Computed properties of IrCu3 (P-6m2)

This crystal was derived from RhCu3 (P-6m2) by replacing Rh by Ir.

Method
We optimised the atoms and lattice with plane-wave r2SCAN in our DFT code, keeping the symmetry. For comparison we relaxed it with the hybrid HSE06 (our DFT code).

Computing times, on virtual CPUs of a shared AMD EPYC server
Method | k-points | One run
r2SCAN (our DFT code) | 17×17×5 | 39 s on 1 CPU
r2SCAN+SOC (our DFT code) | 17×17×5 | 2.2 min on 2 CPUs
mBEEF (VASP) | 17×17×5 | not given
HSE06 (our DFT code) | 14×14×4 | 42 s on 4 CPUs
HISS+SOC (our DFT code) | 14×14×4 | 1.7 min on 16 CPUs
One run is the wall time to compute the 4-atom cell from scratch, at fixed geometry with those k-points, plus any analysis of its bands, orbitals and charges, which differs between methods.

The plasma energy is the unscreened one, from the bands' slopes on the Fermi surface, which was sampled on a fine grid of its own, and not on the k-mesh. It is not the plasmon's energy, which is shifted by transitions between bands. Among metals that have been measured, Drude fits to optical data mostly come within 10% of such values for simple and noble metals. They are up to about 40% lower for transition metals and their compounds, and lower still for strongly correlated ones. The mean over directions is a root mean square. Spin-orbit coupling can matter with Ir: in tests on metals with 5d elements, it lowered the plasma energy by 5% typically and 17% at most. The resistivity is only the part that phonons cause in a perfect, ordered crystal, by the Boltzmann equation with harmonic phonons and no thermal expansion. In tests, half of 74 compounds measured 1.1 to 2 times r2SCAN's value, or 1.2 to 2.1 times PBEsol's, in part from their defects. A quarter measured more, carbides often several times as much, and a few about a third less than was computed. Spin-orbit coupling is left out, and can matter with Ir: in tests with Ta, W, Re, Ir and Pt, leaving it out put the resistivity 4 to 36% low. The mean over directions is the inverse of the mean conductivity, and is near a polycrystal's value. HSE06 tends to make a metal's bands too wide and its moments too large, so a GGA is often nearer to measurement.

Structure
The crystal is hexagonal, P-6m2 (No. 187), with a = 2.617 Å, c = 8.407 Å. Its sites are Cu 1f (2/3, 1/3, 1/2), 2g (0, 0, 0.260); Ir 1e (2/3, 1/3, 0).

Properties
Method | Formation energy (eV/atom) | Volume per atom (Å³) | Resistivity from phonons at 300 K (mean over directions), in μΩ cm | Drude plasma energy (mean over directions), in eV
r2SCAN | 0.080 | 12.47 | 9.18 | 7.24
HSE06 | 0.078 | 12.75 | n/a | n/a

It has no band gap in r2SCAN. It has none in HSE06 or HISS+SOC either.

Stability
At 0 K, r2SCAN finds no imaginary vibration in a supercell of 128 atoms. In r2SCAN it is unstable against its elements.